Crystal record: BaZrSb2O8 (P-3m1)

BaZrSb2O8 was derived from BaZrP2O8 (P-3m1) by replacing P by Sb.

The geometry is from HSE06 (our DFT code, 420 eV cutoff) under symmetry constraints. Single-point runs followed with mBJ (VASP). Values from r2SCAN (our DFT code) and the machine-learned potential SevenNet-l3i5 follow a separate relaxation.

Computing times, on virtual CPUs of a shared AMD EPYC server
Method | k-points | One run
HSE06 (our DFT code) | 5×5×3 | 44 s on 2 CPUs
r2SCAN (our DFT code) | 5×5×3 | 43 s on 1 CPU
mBJ (VASP) | 5×5×3 | not given
PBEsol0 (our DFT code) | 3×3×2 | 42 s on 1 CPU
HSE06+BSE (VASP) | 5×5×3 | not given
SevenNet-l3i5 | n/a | under 1 s on 1 CPU
One run is the wall time to compute the 12-atom cell from scratch, at fixed geometry with those k-points, plus any analysis of its bands, orbitals and charges, which differs between methods. Semilocal runs correct the energies, forces and stresses of PBEsol0 (our DFT code) for a coarse k-mesh, and a single run's time leaves them out. The time of a method with +BSE in its name includes its semilocal bands and screening, but not the run whose gap it borrows.

Spin-orbit coupling is left out of the properties listed below, though the crystal holds Sb.

data_BaZrSb2O8
_symmetry_space_group_name_H-M 'P-3m1'
_symmetry_Int_Tables_number 164
_cell_length_a 5.813
_cell_length_b 5.813
_cell_length_c 7.414
_cell_angle_alpha 90
_cell_angle_beta 90
_cell_angle_gamma 120
loop_
_atom_site_label
_atom_site_fract_x
_atom_site_fract_y
_atom_site_fract_z
O1 0.6667 0.3333 0.0095
O2 0.1589 0.3179 0.3237
Sb1 0.3333 0.6667 0.2381
Zr1 0 0 0.5
Ba1 0 0 0

At 0 K, HSE06 finds it unstable, with imaginary vibration at the zone centre (down to 68i cm⁻¹).

Band gap (eV): HSE06 gives 4.44, r2SCAN gives 3.28, mBJ gives 4.39
Formation energy (eV/atom): HSE06 gives −2.074, r2SCAN gives −2.199, SevenNet-l3i5 gives −1.998
Volume per atom (Å³): HSE06 gives 18.08, r2SCAN gives 18.01, SevenNet-l3i5 gives 19.01
Bulk modulus (GPa): SevenNet-l3i5 gives 50
Harmonic-mean electron mass (m_e): r2SCAN gives 0.487, mBJ gives 0.644
Shear modulus (GPa): SevenNet-l3i5 gives 18
Debye temperature from elasticity (K): SevenNet-l3i5 gives 253
Highest TO phonon at Γ (cm⁻¹): HSE06 gives 940, r2SCAN gives 924, SevenNet-l3i5 gives 879

Excitons were added by the Bethe-Salpeter equation (HSE06+BSE, in VASP), on PBEsol bands moved rigidly to the gap of HSE06. In tests, such excitons' binding energies lay up to 35% above those of published calculations. The ions are held still. In a polar crystal their screening weakens the real binding, at times severalfold if it is well under 1 eV. The equation's k-mesh and limited bands can put its refractive index 5% off, or 10% near the absorption edge. HSE06's gap is often 1 to 3 eV too narrow in a wide-gap crystal, and about 1 eV in a thin film, which puts the excitons too low by as much, and an index up to 15% too high. In HSE06+BSE, the lowest direct exciton's binding energy is 1.05 eV, the lowest bright exciton's energy is 3.46 eV and the mean refractive index at 589 nm is 1.97. The binding energy counts from the smallest direct gap, and that exciton is bright.